Relaxed structures: La6AuAg2

Films of La6AuAg2 were cut with (10-10) or (10-11) faces. Each has the bulk's composition, and bare surfaces. Indices refer to the conventional cell of the ordered crystal (P-3m1). The in-plane lattice was held at the bulk's, and all atoms relaxed.

The (10-10) surface of La6AuAg2 (P-3m1), 9.4 Å film, relaxed in PBEsol (Quantum ESPRESSO):
18
Lattice="5.4449 0 0 0 10.1086 0 0 0 20.8463" pbc="T T F"
La 0 4.771 6.218
Ag 0 7.861 6.896
La 0 1.009 7.016
La 2.722 6.883 7.803
La 2.722 3.216 7.981
Au 2.722 10.048 8.27
La 0 5.16 9.479
La 0 8.966 9.758
Ag 0 2.187 9.971
Ag 2.722 7.922 10.875
La 2.722 1.143 11.088
La 2.722 4.948 11.367
Au 0 0.061 12.577
La 0 6.892 12.866
La 0 3.226 13.043
La 2.722 9.1 13.83
Ag 2.722 2.248 13.951
La 2.722 5.337 14.628

The (10-11) surface of La6AuAg2 (P-3m1), 8.5 Å film, relaxed in PBEsol (Quantum ESPRESSO):
18
Lattice="5.4449 0 0 -2.7225 11.1543 0 0 0 21.0232" pbc="T T F"
La 0 1.494 7.144
La 2.722 4.638 7.105
La 0 7.699 7.487
Ag 2.722 9.62 8.105
Au 2.722 2.056 8.394
Ag 0 4.791 8.698
La 0 10.448 9.54
La 2.722 6.91 9.683
La 0 1.817 10.346
La 2.722 4.155 10.678
La 2.722 10.217 11.34
La 0 6.678 11.483
Ag 2.722 1.181 12.326
Au 0 3.916 12.629
Ag 2.722 7.507 12.918
La 0 9.428 13.536
La 0 1.334 13.919
La 2.722 4.478 13.879
